Relaxed structures: Co

The amount of Zn in Co was varied, by putting it in place of one Co atom in cells of 36, 24 and 16 atoms. In each cell the atoms and the lattice relaxed.

Zn substituting for Co in Co (P63/mmc), 2.78% Zn, spin-polarized, relaxed in PBEsol:
{"group": "P-6m2", "cell": {"a": 7.383, "c": 7.96}, "sites": [["Co", "1b", 0, 0, 0.5], ["Co", "1c", "1/3", "2/3", 0], ["Co", "1d", "1/3", "2/3", 0.5], ["Co", "1e", "2/3", "1/3", 0], ["Co", "1f", "2/3", "1/3", 0.5], ["Co", "6l", 0.3374, 0.0007, 0], ["Co", "6m", 0.3336, 0.0002, 0.5], ["Co", "6n", 0.2223, 0.4446, 0.2495], ["Co", "6n", 0.2245, 0.1122, 0.2539], ["Co", "6n", 0.5558, 0.1116, 0.2506], ["Zn", "1a", 0, 0, 0]]}

Zn substituting for Co in Co (P63/mmc), 4.17% Zn, spin-polarized, relaxed in PBEsol:
{"group": "R32", "cell": {"a": 8.529, "c": 11.95}, "sites": [["Co", "6c", 0, 0, 0.3344], ["Co", "9d", 0, 0.4999, 0], ["Co", "9e", 0, 0.3334, 0.5], ["Co", "9e", 0, 0.8339, 0.5], ["Co", "18f", 0.0003, 0.8322, 0.1694], ["Co", "18f", 0.0035, 0.5022, 0.3334], ["Zn", "3a", 0, 0, 0]]}

Zn substituting for Co in Co (P63/mmc), 6.25% Zn, spin-polarized, relaxed in PBEsol:
{"group": "Fmm2", "cell": {"a": 7.978, "b": 9.867, "c": 8.531}, "sites": [["Co", "4a", 0, 0, 0.4168], ["Co", "8b", 0.25, 0.25, 0.0827], ["Co", "8c", 0, 0.126, 0.1694], ["Co", "8c", 0, 0.1265, 0.6643], ["Co", "8c", 0, 0.2472, 0.4159], ["Co", "8d", 0.2454, 0, 0.5849], ["Co", "16e", 0.2465, 0.1261, 0.3329], ["Zn", "4a", 0, 0, 0.917]]}
